Relaxed structures: NbCoSb

In NbCoSb, one Sb atom in 8 was replaced by Ga, As or Sn. All runs used one cell of 24 atoms, in which the atoms and the lattice relaxed.

Ga substituting for Sb in NbCoSb (F-43m), 1 in 8, relaxed in PBEsol (VASP):
{"group": "F-43m", "cell": {"a": 11.738}, "sites": [["Co", "16e", 0.1245, 0.1245, 0.1245], ["Co", "16e", 0.1265, 0.1265, 0.6265], ["Ga", "4d", 0.25, 0.25, 0.75], ["Nb", "4a", 0, 0, 0], ["Nb", "4b", 0, 0, 0.5], ["Nb", "24g", 0.0081, 0.25, 0.75], ["Sb", "4c", 0.25, 0.25, 0.25], ["Sb", "24f", 0, 0, 0.2499]]}

As substituting for Sb in NbCoSb (F-43m), 1 in 8, spin-polarized, relaxed in PBEsol (VASP):
{"group": "F-43m", "cell": {"a": 11.743}, "sites": [["As", "4d", 0.25, 0.25, 0.75], ["Co", "16e", 0.1225, 0.1225, 0.1225], ["Co", "16e", 0.1347, 0.1347, 0.6347], ["Nb", "4a", 0, 0, 0], ["Nb", "4b", 0, 0, 0.5], ["Nb", "24g", 0.0047, 0.25, 0.75], ["Sb", "4c", 0.25, 0.25, 0.25], ["Sb", "24f", 0, 0, 0.2541]]}

Sn substituting for Sb in NbCoSb (F-43m), 1 in 8, relaxed in PBEsol (VASP):
{"group": "F-43m", "cell": {"a": 11.796}, "sites": [["Co", "16e", 0.1231, 0.1231, 0.6231], ["Co", "16e", 0.1257, 0.1257, 0.1257], ["Nb", "4a", 0, 0, 0], ["Nb", "4b", 0, 0, 0.5], ["Nb", "24g", 0.0015, 0.25, 0.75], ["Sb", "4c", 0.25, 0.25, 0.25], ["Sb", "24f", 0, 0, 0.2493], ["Sn", "4d", 0.25, 0.25, 0.75]]}
